Relaxed structures: In4AsSb3

In In4AsSb3, every As atom was replaced by N or P. Each began in the structure of In4AsSb3, and the atoms and the lattice relaxed within its symmetry.

In4NSb3 (P3m1), unstable to distortion according to a learned potential, relaxed in PBEsol (VASP):
{"group": "P3m1", "cell": {"a": 4.334, "c": 14.486}, "sites": [["In", "1a", 0, 0, 0.0156], ["In", "1a", 0, 0, 0.4666], ["In", "1c", "2/3", "1/3", 0.2913], ["In", "1c", "2/3", "1/3", 0.7427], ["N", "1a", 0, 0, 0.3187], ["Sb", "1a", 0, 0, 0.8216], ["Sb", "1c", "2/3", "1/3", 0.0935], ["Sb", "1c", "2/3", "1/3", 0.55]]}

In4PSb3 (P3m1), held on the lattice of In4AsSb3, relaxed in PBEsol (VASP):
{"group": "P3m1", "cell": {"a": 4.525, "c": 14.887}, "sites": [["In", "1b", "1/3", "2/3", 0.2491], ["In", "1b", "1/3", "2/3", 0.729], ["In", "1c", "2/3", "1/3", 0.509], ["In", "1c", "2/3", "1/3", 0.9894], ["P", "1c", "2/3", "1/3", 0.6822], ["Sb", "1b", "1/3", "2/3", 0.4397], ["Sb", "1b", "1/3", "2/3", 0.9212], ["Sb", "1c", "2/3", "1/3", 0.1804]]}
